Crystal record: Dy2Mn3Ni (Cmcm)

The starting structure is that of LuMn2 (P63/mmc), with Lu replaced by Dy, and the Mn on one of its sites replaced by Ni.

VASP relaxed the atoms and the lattice in PBE, with PBE PAW potentials (Mn_pv, Ni_pv, Dy_3), a 520 eV cutoff, Gaussian smearing of 0.1 eV and 6×6×3 k-points along the computed cell's own vectors. The spins are collinear and spin–orbit coupling is left out, so no moment has an orbital part. An atom's moment is the part within a sphere round it, so the atoms' moments needn't add up to the cell's. In a test, such moments on V to Ni lay typically 0.2 to 0.4 μB from measured ordered moments. In a test, a search of spin orders like the one below ended with antiparallel spins for three in four known antiferromagnets, and with parallel ones for seven in eight ferromagnets.

Computing times, on virtual CPUs of a shared server
Method | k-points | Work | Runs | Total CPU time
PBE (VASP) | 6×6×3 | 1 cell of 12 atoms, relaxed | 15 | 10 h
A total includes any relaxation, mostly from another method's geometry, and further runs for band edges, spin states, other properties or references, whose cells and meshes can differ.

The 4f electrons of Dy are frozen in the core, as in Dy³⁺, so no computed moment includes theirs. By Hund's rules the free ion has 10 μB, from spin and orbit together, and a crystal's field can lower that. The PBE formation energy is against the pure elements, each relaxed by the same method, and has no fitted corrections. In a test on known compounds, such values lay typically 0.05 eV per atom from measured enthalpies, and over 0.18 in one case of ten. It doesn't show whether the crystal is stable against other compounds.

Net spin moment of the 12-atom cell, without the 4f electrons of Dy: PBE gives 4.89 μB
Formation energy: PBE gives −0.059 eV/atom
Volume: PBE gives 16.77 Å³ per atom

In PBE the state given has antiparallel spins that don't cancel, and no gap or one of under 0.1 eV. Its spins started with sizes of 4 μB on Mn and 1.5 μB on Ni. The crystal was first relaxed from a start with parallel spins, and two other patterns of signs were then tried at that geometry. The lower lay 13 meV per atom of Mn or Ni below the first state, so it was relaxed in its turn and is the one given. The first had parallel spins, with a net moment of 2.19 μB for this cell. An order that wasn't tried may lie lower. The relaxation kept the symmetry of the atoms and their starting spins. Any distortions of under 0.02 Å were then averaged out. The crystal started in the space group P63/mmc and ended in Cmcm. That change may belong to this one state at 0 K, and need not be seen in a sample.

The crystal is orthorhombic, Cmcm (No. 63), with a = 5.312 Å, b = 8.653 Å, c = 8.757 Å. These and the sites are of the conventional cell, and the computed one has 12 atoms.

Element | Site | Position | Spin moment in PBE, without the 4f electrons of Dy (μB)
Mn | 8g | 0.2437, 0.0828, 1/4 | 2.63
Mn | 4c | 0, 0.1676, 3/4 | −2.64
Ni | 4a | 0, 0, 0 | 0.13
Dy | 8f | 0, 0.3322, 0.0626 | −0.16